Relaxed structures: TaNb3As2P2

In TaNb3As2P2, one As atom in 8 (site 2 of 2) was replaced by S or Pb. All runs used one cell of 32 atoms, in which the atoms and the lattice relaxed.

TaNb3As2P2 (C2), relaxed in PBEsol:
{"group": "C2", "cell": {"a": 4.774, "b": 11.454, "c": 4.774, "beta": 90.54}, "sites": [["As", "2a", 0, 0.9174, 0], ["As", "2b", 0, 0.4174, 0.5], ["Nb", "2a", 0, 0.5044, 0], ["Nb", "4c", 0.2493, 0.7454, 0.7498], ["P", "4c", 0.2491, 0.1676, 0.7499], ["Ta", "2b", 0, 0.0042, 0.5]]}

S substituting for As (site 2 of 2) in TaNb3As2P2 (C2), 1 in 8, relaxed in r2SCAN:
32
Lattice="2.4161 5.789 -4.7993 2.4161 -5.789 -4.7993 -9.5759 0 0.0442" pbc="T T T"
S -2.361 -0.942 -7.171
As 2.427 -0.95 -7.193
Ta -4.719 0.044 -7.162
Ta -0.003 0.044 -7.18
P -5.944 -3.857 -5.958
P -1.173 -3.851 -5.983
Nb 1.229 -2.952 -5.993
Nb -3.547 -2.919 -5.987
P -3.573 1.947 -5.96
P 1.208 1.924 -5.995
Nb -5.965 2.833 -5.963
Nb -1.177 2.839 -5.983
Nb 0.021 -5.731 -4.792
As -4.765 -0.955 -4.767
As 0.028 -0.968 -4.783
Nb -2.369 0.047 -4.814
Nb -7.159 0.058 -4.752
As -2.372 4.834 -4.777
As 2.41 4.821 -4.804
Nb -4.769 -5.742 -4.73
P 1.23 -3.865 -3.592
P -3.565 -3.842 -3.584
Nb -1.173 -2.956 -3.58
Nb -5.961 -2.95 -3.56
P -5.965 1.938 -3.56
P -1.193 1.932 -3.585
Nb 1.209 2.837 -3.595
Nb -3.59 2.87 -3.556
As -2.384 -0.956 -2.395
Ta -4.777 0.057 -2.372
Ta 0.011 0.057 -2.394
As -7.169 -0.956 -2.349

S substituting for As (site 2 of 2) in TaNb3As2P2 (C2), 1 in 8, relaxed in PBEsol:
32
Lattice="2.4022 5.7168 -4.7714 2.4022 -5.7168 -4.7714 -9.5198 0 0.0446" pbc="T T T"
Nb -2.339 0.04 -9.466
As 2.413 -0.935 -7.152
S -2.347 -0.931 -7.129
Ta -4.684 0.037 -7.121
Ta -0.009 0.037 -7.138
Nb -3.521 -2.88 -5.956
Nb 1.224 -2.918 -5.959
P 1.202 1.903 -5.958
P -5.906 -3.803 -5.92
P -1.162 -3.798 -5.946
P -3.551 1.931 -5.921
Nb -5.93 2.794 -5.928
Nb -1.169 2.802 -5.95
Nb 0.021 -5.664 -4.766
As 0.03 -0.957 -4.753
Nb -2.354 0.04 -4.793
As 2.394 4.76 -4.779
As -4.738 -0.942 -4.737
Nb -7.117 0.053 -4.721
As -2.357 4.774 -4.75
P -3.544 -3.786 -3.566
P 1.222 -3.813 -3.574
Nb -1.165 -2.923 -3.559
P -1.19 1.914 -3.567
Nb 1.2 2.799 -3.573
Nb -5.926 -2.915 -3.537
P -5.933 1.919 -3.542
Nb -3.575 2.837 -3.531
As -2.37 -0.943 -2.385
Ta -4.749 0.054 -2.358
Ta 0.011 0.055 -2.38
As -7.127 -0.943 -2.331

Pb substituting for As (site 2 of 2) in TaNb3As2P2 (C2), 1 in 8, relaxed in r2SCAN:
32
Lattice="2.4559 5.828 -4.8514 2.4559 -5.828 -4.8514 -9.6698 0 0.0769" pbc="T T T"
As 2.475 -0.988 -7.268
Ta 0.165 0.097 -7.265
Pb -2.36 -0.98 -7.229
Ta -4.884 0.097 -7.193
P -6.045 -3.872 -6.003
P -1.18 -3.888 -6.036
Nb -3.638 -3.05 -5.964
Nb 1.231 -2.955 -6.048
P -3.579 1.923 -6.036
P 1.274 1.979 -6.048
Nb -5.992 2.884 -5.982
Nb -1.159 2.862 -6.026
As 0.02 -0.932 -4.852
Nb 2.453 0.054 -4.867
Nb 0.041 -5.774 -4.817
As -4.797 -0.977 -4.796
As -7.196 4.896 -4.755
As -2.378 4.851 -4.81
Nb -2.395 0.087 -4.701
P -3.596 -3.905 -3.571
P 1.22 -3.849 -3.636
Nb -6.016 -2.966 -3.581
Nb -1.183 -2.944 -3.625
P -5.995 1.94 -3.57
P -1.13 1.956 -3.604
Nb -3.537 2.778 -3.643
Nb 1.263 2.873 -3.636
As -7.24 -0.974 -2.397
As -2.391 -0.974 -2.358
Ta -4.816 0.037 -2.378
Ta 0.019 0.046 -2.416
Nb -7.236 0.087 -0.054

Pb substituting for As (site 2 of 2) in TaNb3As2P2 (C2), 1 in 8, relaxed in PBEsol:
32
Lattice="2.4483 5.7527 -4.8274 2.4483 -5.7527 -4.8274 -9.616 0 0.0886" pbc="T T T"
Pb -2.338 -0.962 -7.186
As 2.47 -0.981 -7.23
Ta 0.175 0.092 -7.226
Ta -4.85 0.092 -7.145
P -6.004 -3.815 -5.961
P -1.168 -3.833 -6
Nb 1.23 -2.92 -6.015
P -3.549 1.905 -5.996
P 1.277 1.962 -6.016
Nb -1.145 2.82 -5.989
Nb -3.611 -3.013 -5.928
Nb -5.951 2.845 -5.941
Nb 0.047 -5.703 -4.787
As -4.764 -0.964 -4.764
As 0.025 -0.918 -4.826
Nb 2.446 0.05 -4.846
As -2.359 4.789 -4.78
Nb -2.377 0.082 -4.67
As -7.148 4.834 -4.718
P 1.216 -3.791 -3.617
Nb -5.978 -2.933 -3.555
Nb -1.173 -2.908 -3.604
P -1.119 1.938 -3.583
Nb -3.512 2.74 -3.616
Nb 1.263 2.833 -3.618
P -3.574 -3.848 -3.548
P -5.955 1.92 -3.544
As -7.197 -0.962 -2.378
Ta -4.786 0.029 -2.358
Ta 0.022 0.041 -2.403
As -2.375 -0.962 -2.338
Nb -7.194 0.082 -0.047
